Relaxed structures: Na3CoO3

A uniaxial stress strained Na3CoO3 along [001]. Positive strain is tensile. Indices refer to the conventional cell of the ordered crystal (I-43m). The atoms and the rest of the lattice relaxed, so that the only stress is the imposed one.

Na3CoO3 (I-43m), spin-polarized, relaxed in PBE (VASP):
{"group": "I-43m", "cell": {"a": 9.607}, "sites": [["Co", "8c", 0.1846, 0.1846, 0.1846], ["Na", "24g", 0.1095, 0.383, 0.383], ["O", "24g", 0.1256, 0.1256, 0.3508]]}

Na3CoO3 (I-43m), -0.75% uniaxial strain along [001], spin-polarized, relaxed in PBE (VASP):
{"group": "I-42m", "cell": {"a": 9.629, "c": 9.535}, "sites": [["Co", "8i", 0.1847, 0.1847, 0.184], ["Na", "8i", 0.1169, 0.1169, 0.61], ["Na", "16j", 0.1093, 0.3831, 0.3826], ["O", "8i", 0.1251, 0.1251, 0.3507], ["O", "16j", 0.1258, 0.3509, 0.1257]]}

Na3CoO3 (I-43m), -1.5% uniaxial strain along [001], spin-polarized, relaxed in PBE (VASP):
{"group": "I-42m", "cell": {"a": 9.65, "c": 9.463}, "sites": [["Co", "8i", 0.1848, 0.1848, 0.1833], ["Na", "8i", 0.1168, 0.1168, 0.6105], ["Na", "16j", 0.1091, 0.3832, 0.3823], ["O", "8i", 0.1246, 0.1246, 0.3505], ["O", "16j", 0.1261, 0.3511, 0.1257]]}

Na3CoO3 (I-43m), -2.25% uniaxial strain along [001], spin-polarized, relaxed in PBE (VASP):
{"group": "I-42m", "cell": {"a": 9.674, "c": 9.391}, "sites": [["Co", "8i", 0.1849, 0.1849, 0.1827], ["Na", "8i", 0.1167, 0.1167, 0.611], ["Na", "16j", 0.1088, 0.3833, 0.382], ["O", "8i", 0.1241, 0.1241, 0.3503], ["O", "16j", 0.1264, 0.3512, 0.1258]]}

Na3CoO3 (I-43m), -2.25% uniaxial strain along [001], other dimensions held, spin-polarized, relaxed in PBE (VASP):
{"group": "I-42m", "cell": {"a": 9.607, "c": 9.391}, "sites": [["Co", "8i", 0.1841, 0.1841, 0.1822], ["Na", "8i", 0.117, 0.117, 0.6107], ["Na", "16j", 0.1089, 0.383, 0.3819], ["O", "8i", 0.1242, 0.1242, 0.3508], ["O", "16j", 0.1259, 0.3515, 0.1254]]}
